Computed properties of AgInBr2I2 (P2/m)

This crystal was built from CuInBr2I2 (P2/m; itself made from PbI2 by substitution) by replacing Cu by Ag.

PBE+D3(BJ): plane-wave DFT (GPAW), gave the structure
MACE-MPA-0+D3(BJ): machine-learned potential, relaxed for itself

Computing times, on virtual CPUs of a shared server
Method | k-points | One run
PBE+D3(BJ) (GPAW) | 4×6×4 | 2.2 min on 2 CPUs
MACE-MPA-0+D3(BJ) | n/a | under 1 s on 1 CPU
One run is the wall time to compute the 6-atom cell from scratch, at fixed geometry with those k-points, plus any analysis of its bands, orbitals and charges, which differs between methods.

Spin-orbit coupling is left out of the properties listed below, though the crystal holds I. The formation energy's elemental references include the Br2 molecule and the I2 molecule.

Property | PBE+D3(BJ) | MACE-MPA-0+D3(BJ)
Band gap (eV) | 0.79 | n/a
Formation energy (eV/atom) | −0.764 | −0.808
Volume per atom (Å³) | 32.14 | 31.47
Bulk modulus (GPa) | n/a | 18
Harmonic-mean electron mass (m_e) | 0.733 | n/a

In PBE+D3(BJ) the gap is indirect; the valence edge is mainly Ag d, I p and Br p; the conduction edge is mainly In s, Br p and I p.

At 0 K, MACE-MPA-0+D3(BJ) finds no imaginary vibration in a supercell of 24 atoms.

The crystal is monoclinic, P2/m (No. 10), with a = 6.553 Å, b = 4.194 Å, c = 7.049 Å, β = 95.5°. Its sites are Ag 1a (0, 0, 0); Br 2n (0.230, 1/2, 0.208); In 1f (0, 1/2, 1/2); I 2m (0.271, 0, 0.688). In has 2 Br at 2.67 and 4 I at 2.97 Å; Ag has 4 Br at 2.90 and 2 I at 2.96 Å.